Relaxed structures: Ba2Ag2SeTeF2

In Ba2Ag2SeTeF2, one Se atom in 4 was replaced by S, Br or Bi. All runs used one cell of 32 atoms, in which the atoms and the lattice relaxed.

S substituting for Se in Ba2Ag2SeTeF2 (P4mm), 1 in 4, relaxed in r2SCAN:
{"group": "I4mm", "cell": {"a": 8.87, "c": 19.217}, "sites": [["Ag", "8d", 0, 0.2429, 0.7477], ["Ag", "8d", 0, 0.2494, 0.2498], ["Ba", "2a", 0, 0, 0.4329], ["Ba", "2a", 0, 0, 0.9363], ["Ba", "4b", 0, 0.5, 0.4344], ["Ba", "8c", 0.248, 0.248, 0.5872], ["F", "8d", 0, 0.2486, 0.5087], ["F", "8d", 0, 0.2511, 0.0099], ["S", "2a", 0, 0, 0.6612], ["Se", "2a", 0, 0, 0.1606], ["Se", "4b", 0, 0.5, 0.1618], ["Te", "8c", 0.2487, 0.2487, 0.8441]]}

S substituting for Se in Ba2Ag2SeTeF2 (P4mm), 1 in 4, relaxed in PBEsol:
{"group": "I4mm", "cell": {"a": 8.755, "c": 18.814}, "sites": [["Ag", "8d", 0, 0.2433, 0.7476], ["Ag", "8d", 0, 0.2494, 0.2498], ["Ba", "2a", 0, 0, 0.4312], ["Ba", "2a", 0, 0, 0.935], ["Ba", "4b", 0, 0.5, 0.433], ["Ba", "8c", 0.2479, 0.2479, 0.5883], ["F", "8d", 0, 0.2486, 0.5086], ["F", "8d", 0, 0.2511, 0.0099], ["S", "2a", 0, 0, 0.6621], ["Se", "2a", 0, 0, 0.161], ["Se", "4b", 0, 0.5, 0.1622], ["Te", "8c", 0.2486, 0.2486, 0.8441]]}

Br substituting for Se in Ba2Ag2SeTeF2 (P4mm), 1 in 4, relaxed in r2SCAN:
{"group": "I4mm", "cell": {"a": 9.105, "c": 19.047}, "sites": [["Ag", "8d", 0, 0.2283, 0.2508], ["Ag", "8d", 0, 0.3412, 0.7653], ["Ba", "2a", 0, 0, 0.4334], ["Ba", "2a", 0, 0, 0.9298], ["Ba", "4b", 0, 0.5, 0.443], ["Ba", "8c", 0.2495, 0.2495, 0.084], ["Br", "2a", 0, 0, 0.6546], ["F", "8d", 0, 0.2432, 0.0065], ["F", "8d", 0, 0.245, 0.5074], ["Se", "2a", 0, 0, 0.1564], ["Se", "4b", 0, 0.5, 0.1442], ["Te", "8c", 0.2475, 0.2475, 0.8419]]}

Br substituting for Se in Ba2Ag2SeTeF2 (P4mm), 1 in 4, relaxed in PBEsol:
{"group": "I4mm", "cell": {"a": 9.005, "c": 18.569}, "sites": [["Ag", "8d", 0, 0.2279, 0.2508], ["Ag", "8d", 0, 0.3402, 0.7646], ["Ba", "2a", 0, 0, 0.4319], ["Ba", "2a", 0, 0, 0.9286], ["Ba", "4b", 0, 0.5, 0.4427], ["Ba", "8c", 0.2499, 0.2499, 0.0857], ["Br", "2a", 0, 0, 0.6575], ["F", "8d", 0, 0.2428, 0.0066], ["F", "8d", 0, 0.2447, 0.5075], ["Se", "2a", 0, 0, 0.1558], ["Se", "4b", 0, 0.5, 0.1437], ["Te", "8c", 0.2469, 0.2469, 0.8413]]}

Bi substituting for Se in Ba2Ag2SeTeF2 (P4mm), 1 in 4, spin-polarized, relaxed in r2SCAN:
{"group": "I4mm", "cell": {"a": 8.944, "c": 19.387}, "sites": [["Ag", "8d", 0, 0.2499, 0.7502], ["Ag", "8d", 0, 0.2509, 0.2517], ["Ba", "2a", 0, 0, 0.4284], ["Ba", "2a", 0, 0, 0.9407], ["Ba", "4b", 0, 0.5, 0.4334], ["Ba", "8c", 0.244, 0.244, 0.5835], ["Bi", "2a", 0, 0, 0.1609], ["F", "8d", 0, 0.2472, 0.5058], ["F", "8d", 0, 0.256, 0.0096], ["Se", "2a", 0, 0, 0.6617], ["Se", "4b", 0, 0.5, 0.1642], ["Te", "8c", 0.2461, 0.2461, 0.8457]]}

Bi substituting for Se in Ba2Ag2SeTeF2 (P4mm), 1 in 4, spin-polarized, relaxed in PBEsol:
{"group": "I4mm", "cell": {"a": 8.833, "c": 18.943}, "sites": [["Ag", "8d", 0, 0.2499, 0.25], ["Ag", "8d", 0, 0.2528, 0.7522], ["Ba", "2a", 0, 0, 0.44], ["Ba", "2a", 0, 0, 0.9265], ["Ba", "4b", 0, 0.5, 0.432], ["Ba", "8c", 0.2438, 0.2438, 0.0848], ["Bi", "2a", 0, 0, 0.6606], ["F", "8d", 0, 0.2471, 0.0055], ["F", "8d", 0, 0.2563, 0.5097], ["Se", "2a", 0, 0, 0.1622], ["Se", "4b", 0, 0.5, 0.1644], ["Te", "8c", 0.2459, 0.2459, 0.3455]]}
